Crystal record: Cr3WSb8 (P422)

Cr3WSb8 was built from CrSb2 (I4/mcm) by replacing 25% of the Cr by W in an ordered pattern.

We optimised the atoms and lattice with plane-wave r2SCAN in our DFT code, keeping the symmetry. For comparison we relaxed it with the hybrid HSE06 (our DFT code) and PBEsol (our DFT code).

Computing times, on virtual CPUs of a shared AMD EPYC server
Method | k-points | One run
r2SCAN (our DFT code) | 6×5×5 | 1.9 min on 2 CPUs
PBEsol (our DFT code) | 6×5×5 | 1.9 min on 1 CPU
SCAN (VASP) | 6×5×5 | not given
HSE06 (our DFT code) | 6×5×5 | 2 min on 16 CPUs
PBEsol+DMFT (w2dynamics) | 6×6×6 | not given
One run is the wall time to compute the 12-atom cell from scratch, at fixed geometry with those k-points, plus any analysis of its bands, orbitals and charges, which differs between methods. DMFT's k-points and times are for primitive cells, which can have fewer atoms, and one run covers its bands and all the iterations of its loop.

r2SCAN tends to overstate a metal's moments. HSE06 tends to make a metal's bands too wide and its moments too large, so a GGA is often nearer to measurement. Bulk Cr3WSb8 was computed with parallel spins. At its relaxed geometry under PBEsol, the lower of two antiparallel starts ends about 30 meV per magnetic atom higher, and no other order was tried. That test may not hold for r2SCAN, which finds much larger moments.

{"space_group": "P422 (No. 89)", "abc_angstrom": [6.622, 6.622, 5.978], "angles": [90, 90, 90], "sites": [["W", "1a", 0, 0, 0], ["Cr", "1d", 0.5, 0.5, 0.5], ["Cr", "1b", 0, 0, 0.5], ["Cr", "1c", 0.5, 0.5, 0], ["Sb", "8p", 0.1504, 0.3391, 0.2432]]}

At 0 K, r2SCAN finds no imaginary vibration at the zone centre. In r2SCAN it is unstable against its elements.

Property | Method and value
Formation energy (eV/atom) | r2SCAN gives 0.153, HSE06 gives 0.081, PBEsol gives 0.152
Spin moment per atom (μB) | r2SCAN gives 0.80, HSE06 gives 0.87, PBEsol gives 0.57
Volume per atom (Å³) | r2SCAN gives 21.85, HSE06 gives 21.94, PBEsol gives 19.94
Bulk modulus (GPa) | PBEsol gives 95

It has no band gap in r2SCAN, and the states at the Fermi level are mainly Sb p and Cr d. It has none in HSE06 either. The machine-learned potential MACE-MPA-0 disagrees on the bulk modulus, giving 65 GPa. Dynamical mean-field theory (PBEsol+DMFT in w2dynamics; U = 4.5 eV and J = 0.7 eV on Cr d; a static U of 2 eV on Sb p) describes the paramagnet at 600 K. Such results depend on U and J, and some true Mott insulators stay metals. The paramagnet is a bad metal, in which d electrons of Cr scatter too strongly to form quasiparticles, so it has no mass enhancement. It has unscreened d moments of up to 4.0 μB.